Relaxed structures: ZrGeO4

In ZrGeO4, a fraction x of the Zr atoms was replaced by Hf. Every composition used one cell of 12 atoms with 2 of these sites, and the atoms and the lattice relaxed.

ZrGeO4 (I41/amd), relaxed in r2SCAN+D3(BJ):
{"group": "I4_1/amd", "origin": 2, "cell": {"a": 6.696, "c": 6.266}, "sites": [["Ge", "4a", 0, 0.25, 0.875], ["O", "16h", 0, 0.0624, 0.6828], ["Zr", "4b", 0, 0.25, 0.375]]}

HfZrGe2O8 (I-4m2), relaxed in r2SCAN+D3(BJ):
{"group": "I-4m2", "cell": {"a": 6.676, "c": 6.257}, "sites": [["Ge", "2b", 0, 0, 0.5], ["Ge", "2d", 0, 0.5, 0.75], ["Hf", "2c", 0, 0.5, 0.25], ["O", "8i", 0, 0.1885, 0.3079], ["O", "8i", 0, 0.3131, 0.9437], ["Zr", "2a", 0, 0, 0]]}

HfGeO4 (I41/amd), relaxed in r2SCAN+D3(BJ):
{"group": "I4_1/amd", "origin": 2, "cell": {"a": 6.656, "c": 6.249}, "sites": [["Ge", "4a", 0, 0.25, 0.875], ["Hf", "4b", 0, 0.25, 0.375], ["O", "16h", 0, 0.0622, 0.6815]]}
